Relaxed structures: WMo

The crystal structure of WMo was changed from Cmme to CuPt type, Cmmm or CsCl type. The composition was held, and the atoms and the lattice relaxed within each structure's symmetry.

WMo (Cmme), relaxed in LDA (our DFT code):
{"group": "Cmme", "cell": {"a": 3.122, "b": 4.417, "c": 8.847}, "sites": [["Mo", "4g", 0, 0.25, 0.1242], ["W", "4g", 0, 0.25, 0.6258]]}

WMo (R-3m), unstable to distortion according to a learned potential, relaxed in PBE (VASP):
{"group": "R-3m", "cell": {"a": 3.003, "c": 12.621}, "sites": [["Mo", "3a", 0, 0, 0], ["W", "3b", 0, 0, 0.5]]}

WMo (Cmmm), relaxed in PBE (VASP):
{"group": "Cmmm", "cell": {"a": 3.17, "b": 4.492, "c": 4.492}, "sites": [["Mo", "2a", 0, 0, 0], ["W", "2c", 0, 0.5, 0.5]]}
